Crystal record: Na2In3Sn3 (Pmmm)

This crystal was derived from Na2In3Pb3 (Pmmm; itself made from NaPb3 by substitution) by replacing Pb by Sn.

The geometry is from PBE (VASP, 450 eV cutoff) under symmetry constraints. Values from the machine-learned potential PET-OMat-S follow a separate relaxation.

Computing times, on virtual CPUs of a shared server
Method | k-points | One run
PBE (VASP) | 8×8×4 | 3.3 min on 2 CPUs
PET-OMat-S | n/a | under 1 s on 1 CPU
One run is the wall time to compute the 8-atom cell from scratch, at fixed geometry with those k-points, plus any analysis of its bands, orbitals and charges, which differs between methods.

The density of states is a broadened average over interpolated bands, and can be 20% or more from the value at the Fermi level itself.

The crystal is orthorhombic (Pmmm). Its primitive cell in extended XYZ format, in Å:
8
Lattice="4.7159 0 0 0 4.6626 0 0 0 9.6703" pbc="T T T"
Na 0 0 7.252
Na 0 0 2.419
In 2.358 2.331 7.253
In 2.358 0 0
In 2.358 2.331 2.417
Sn 0 2.331 0
Sn 2.358 0 4.835
Sn 0 2.331 4.835

Method | Formation energy (eV/atom) | Volume per atom (Å³) | Bulk modulus (GPa) | Density of states within 0.4 eV of E_F (states/eV per atom)
PBE | −0.105 | 26.58 | n/a | 0.48
PET-OMat-S | −0.116 | 26.63 | 32 | n/a

It has no band gap in PBE, and the states at the Fermi level are mainly Sn p and In p.

At 0 K, PET-OMat-S finds no imaginary vibration in a supercell of 32 atoms.